Relaxed structures: Hf2WTiO8

One point defect at a time was put into Hf2WTiO8: O vacancy (next to 2 Hf and 1 Ti); O vacancy (next to 1 Hf, 1 Ti and 1 W); Hf vacancy. The perfect cell has 36 atoms. Its lattice was held, and the atoms relaxed.

Hf2WTiO8 (C2), spin-polarized, relaxed in r2SCAN:
{"group": "C2", "cell": {"a": 5.558, "b": 10.155, "c": 5.557, "beta": 90.0}, "sites": [["Hf", "4c", 0.25, 0.25, 0.7472], ["O", "2a", 0, 0.2023, 0], ["O", "2a", 0, 0.7975, 0], ["O", "2b", 0, 0.3044, 0.5], ["O", "2b", 0, 0.6957, 0.5], ["O", "4c", 0.2479, 0.0375, 0.7501], ["O", "4c", 0.2486, 0.9625, 0.2489], ["Ti", "2b", 0, 0.5, 0.5], ["W", "2a", 0, 0, 0]]}

Hf2WTiO8 (started in C2), spin-polarized, relaxed in PBEsol:
{"group": "C222", "cell": {"a": 5.549, "b": 10.078, "c": 5.55}, "sites": [["Hf", "4k", 0.25, 0.25, 0.254], ["O", "4g", 0, 0.2987, 0], ["O", "4h", 0, 0.197, 0.5], ["O", "8l", 0.2478, 0.4636, 0.2488], ["Ti", "2d", 0, 0, 0.5], ["W", "2b", 0, 0.5, 0]]}

A neutral O vacancy (next to 2 Hf and 1 Ti) in Hf2WTiO8 (C2), 36-atom cell, spin-polarized, relaxed in r2SCAN:
35
Lattice="-5.5578 0 5.5569 2.7789 -5.0777 5.5569 2.7789 5.0777 5.5569" pbc="T T T"
O -1.402 -0.402 4.173
O 1.312 0.423 4.229
Hf 1.395 2.561 4.163
O 2.732 -3.014 5.5
O 0 -2.012 5.557
W 0 -0.034 5.557
O 0 2.084 5.557
O 1.402 -0.402 6.941
O -1.312 0.423 6.884
O 1.504 -4.699 6.951
Hf 1.421 -2.523 6.97
O -4.096 -0.451 6.982
Hf -1.395 2.561 6.95
Ti -0.009 -5.058 8.322
O -0.041 -3.095 8.299
O 2.788 -2 8.341
Ti -2.779 -0.009 8.335
Ti 2.788 0.02 8.348
O -2.779 2.046 8.335
O -0.009 3.078 8.33
O 2.82 1.982 8.372
Hf -1.501 -2.529 9.618
O -1.462 -0.451 9.688
O 1.275 0.379 9.72
Hf 1.358 2.554 9.701
O -1.464 -4.709 9.758
O 4.147 -0.397 9.764
O -0.045 -2.015 11.059
W -0.019 -0.056 11.094
W -2.76 5.022 11.134
O 0.047 2.064 11.171
O -2.734 3.062 11.168
O 1.41 -0.397 12.463
O -1.315 0.368 12.469
Hf -1.278 2.549 12.609

A neutral O vacancy (next to 2 Hf and 1 Ti) in Hf2WTiO8 (C2), 36-atom cell, spin-polarized, relaxed in PBEsol (doubtful):
35
Lattice="-5.5486 0 5.5505 2.7743 -5.039 5.5505 2.7743 5.039 5.5505" pbc="T T T"
O -1.393 -0.365 4.18
O 1.356 0.386 4.172
Hf 1.4 2.54 4.152
O 2.725 -3.026 5.489
O 0 -2.009 5.55
W 0 0.003 5.55
O 0 2.039 5.55
O 1.393 -0.365 6.921
O -1.356 0.386 6.929
Hf -1.4 2.54 6.949
O 1.441 -4.674 6.961
Hf 1.393 -2.519 6.955
O -4.107 -0.391 6.965
O -0.058 -3.047 8.275
O 2.775 -1.99 8.326
Ti -2.774 0.006 8.326
Ti 2.781 0.003 8.333
O -2.774 2.041 8.326
O -0.001 3.049 8.325
O 2.833 1.992 8.376
Hf -1.445 -2.514 9.641
O -1.431 -4.672 9.704
O -1.442 -0.391 9.687
O 1.333 0.365 9.69
Hf 1.381 2.52 9.697
O 4.155 -0.372 9.754
O -0.042 -2.042 11.061
W -0.022 -0.038 11.077
O -2.733 2.997 11.141
W -2.752 5.001 11.125
O 0.049 2.013 11.162
O 1.394 -0.372 12.448
O -1.343 0.367 12.498
Hf -1.329 2.525 12.561
Ti 2.767 0.003 13.869

A neutral O vacancy (next to 1 Hf, 1 Ti and 1 W) in Hf2WTiO8 (C2), 36-atom cell, spin-polarized, relaxed in r2SCAN:
35
Lattice="-5.5578 0 5.5569 2.7789 -5.0777 5.5569 2.7789 5.0777 5.5569" pbc="T T T"
O -1.269 -0.364 4.124
Hf 1.327 2.575 4.154
W 0.173 0.048 5.363
O 0.073 -2.049 5.462
O 0.019 2.006 5.606
O 2.767 3.077 5.559
O 1.41 -0.381 6.811
O 1.399 -4.684 6.876
Hf 1.369 -2.526 6.929
O -4.207 -0.404 7.032
O -1.439 0.415 7.014
Hf -1.424 2.483 7.035
Ti 0.005 -5.061 8.321
O -0.024 -3.094 8.325
Ti -2.709 -0.032 8.297
Ti 2.784 0.009 8.317
O 2.718 1.979 8.275
O -2.795 -2.035 8.368
O 2.7 -1.97 8.367
O -2.853 1.951 8.413
O -0.03 3.101 8.375
Hf -1.385 -2.513 9.747
O 4.142 -0.358 9.704
O 1.324 0.39 9.684
Hf 1.391 2.536 9.712
O -1.419 -4.708 9.793
O -1.458 -0.394 9.76
O 0.052 -2.068 11.13
W 0.039 -0.006 11.14
O 0.011 2.082 11.129
W -2.764 5.053 11.124
O -2.718 -3.019 11.179
O 1.391 -0.391 12.518
O -1.379 0.376 12.497
Hf -1.379 2.527 12.536

A neutral O vacancy (next to 1 Hf, 1 Ti and 1 W) in Hf2WTiO8 (C2), 36-atom cell, spin-polarized, relaxed in PBEsol (doubtful):
35
Lattice="-5.5486 0 5.5505 2.7743 -5.039 5.5505 2.7743 5.039 5.5505" pbc="T T T"
O -1.271 -0.351 4.136
Hf 1.326 2.507 4.161
W 0.105 0.074 5.443
O 0.037 -2.018 5.509
O 2.748 3.015 5.547
O -0.028 2.049 5.602
O 1.408 -0.354 6.817
O 1.384 -4.66 6.895
Hf 1.373 -2.52 6.93
O -1.383 0.427 6.948
O -4.183 -0.383 6.968
Hf -1.433 2.503 7.047
Ti -2.699 -0.058 8.242
O 0.006 -3.051 8.338
O -2.789 -2.03 8.342
O 2.725 -1.966 8.341
Ti 2.792 -0.007 8.327
O 2.727 1.971 8.283
O -2.847 1.913 8.391
O -0.029 3.073 8.378
O -1.392 -4.687 9.746
Hf -1.386 -2.518 9.711
O -1.408 -0.383 9.729
O 4.151 -0.33 9.708
O 1.356 0.365 9.718
Hf 1.404 2.526 9.708
O -2.734 -3.021 11.136
O 0 -2.027 11.143
W 0.018 -0.015 11.102
O 0.001 2.034 11.101
W -2.774 5.015 11.086
O 1.393 -0.34 12.497
O -1.348 0.366 12.491
Hf -1.397 2.506 12.505
Ti 2.772 0.008 13.855

A neutral Hf vacancy in Hf2WTiO8 (C2), 36-atom cell, spin-polarized, relaxed in r2SCAN:
35
Lattice="-5.5578 0 5.5569 2.7789 -5.0777 5.5569 2.7789 5.0777 5.5569" pbc="T T T"
O -1.323 -0.389 4.213
O 1.393 -0.014 4.168
W 0.145 0.083 5.429
O -0.049 -2.031 5.633
O 0.001 1.874 5.55
O 2.765 3.219 5.55
O 1.429 -4.698 6.899
O 1.33 -0.339 6.854
O -1.365 0.318 6.949
Hf 1.427 -2.516 7.01
O -4.142 -0.36 6.956
Hf -1.396 2.437 7.008
Ti -2.793 0.101 8.229
O -2.741 -2.063 8.301
O -2.779 1.885 8.308
O 2.715 2.044 8.281
O 0.038 -3.134 8.391
O 2.699 -1.848 8.37
Ti 2.821 -0.078 8.386
O -0.023 3.098 8.354
Hf -1.42 -2.554 9.702
O 4.178 0.045 9.746
Hf 1.424 2.557 9.724
O -1.457 -4.704 9.766
O -1.329 -0.422 9.783
O 1.336 0.407 9.795
W 5.443 -0.068 11.017
O 0.042 -1.985 11.115
W -0.003 -0.009 11.135
O -0.063 1.977 11.08
O -2.693 -3.053 11.212
O 1.335 -0.373 12.464
O -1.341 0.388 12.459
Hf -1.418 2.599 12.546
Ti 2.764 -0.01 13.877

A neutral Hf vacancy in Hf2WTiO8 (C2), 36-atom cell, spin-polarized, relaxed in PBEsol:
35
Lattice="-5.5486 0 5.5505 2.7743 -5.039 5.5505 2.7743 5.039 5.5505" pbc="T T T"
O -1.339 -0.372 4.179
O 1.378 -0.02 4.155
W 0.126 0.088 5.437
O 0.01 1.885 5.541
O 2.758 3.173 5.534
O -0.059 -2.015 5.629
O 1.343 -0.334 6.848
O 1.389 -4.682 6.897
O -4.152 -0.346 6.941
O -1.362 0.309 6.922
Hf 1.424 -2.485 7
Hf -1.396 2.409 6.998
O -2.737 -2.05 8.291
Ti -2.806 0.095 8.253
O -2.769 1.876 8.311
O 2.701 2.031 8.26
O -0.026 3.076 8.343
O 0.05 -3.101 8.389
O 2.703 -1.839 8.363
Ti 2.838 -0.074 8.395
O -1.442 -4.685 9.723
Hf -1.414 -2.534 9.69
O 4.168 0.052 9.729
Hf 1.42 2.536 9.706
O -1.333 -0.409 9.767
O 1.359 0.39 9.774
W 5.45 -0.07 11.021
O 0.044 -1.981 11.108
W 0 -0.006 11.122
O -0.071 1.969 11.055
O -2.678 -3.041 11.211
O 1.359 -0.341 12.467
O -1.34 0.373 12.473
Hf -1.418 2.575 12.527
Ti 2.757 -0.01 13.849
